Crystal record: BaMg4 (I4/mmm)

BaMg4 was modelled from BaAl4 (I4/mmm) by replacing Al by Mg.

How was it computed?
PBEsol: plane-wave DFT (VASP), gave the structure
PET-OMat-S: machine-learned potential, relaxed for itself

Computing times, on virtual CPUs of a shared server
Method | k-points | One run
PBEsol (VASP) | 9×9×9 | 53 s on 1 CPU
PET-OMat-S | n/a | 1.1 s on 1 CPU
One run is the wall time to compute the 5-atom cell from scratch, at fixed geometry with those k-points, plus any analysis of its bands, orbitals and charges, which differs between methods.

The density of states is a broadened average over interpolated bands, and can be 20% or more from the value at the Fermi level itself.

What does the calculation predict?
Property | Method and value
Formation energy (eV/atom) | PBEsol gives 0.018, PET-OMat-S gives 0.000
Volume per atom (Å³) | PBEsol gives 30.97, PET-OMat-S gives 31.94
Density of states at E_F (states/eV per atom) | PBEsol gives 0.84
Highest phonon at Γ (cm⁻¹) | PBEsol gives 231, PET-OMat-S gives 209

It has no band gap in PBEsol, and the states at the Fermi level are mainly Mg p and Ba d.

What is known of its stability?
At 0 K, PBEsol finds almost no stiffness against one strain.

Where are the atoms?
The crystal is tetragonal, I4/mmm (No. 139), with a = 4.767 Å, c = 13.627 Å. Its sites are Mg 4d (0, 1/2, 1/4), 4e (0, 0, 0.3893); Ba 2a (0, 0, 0).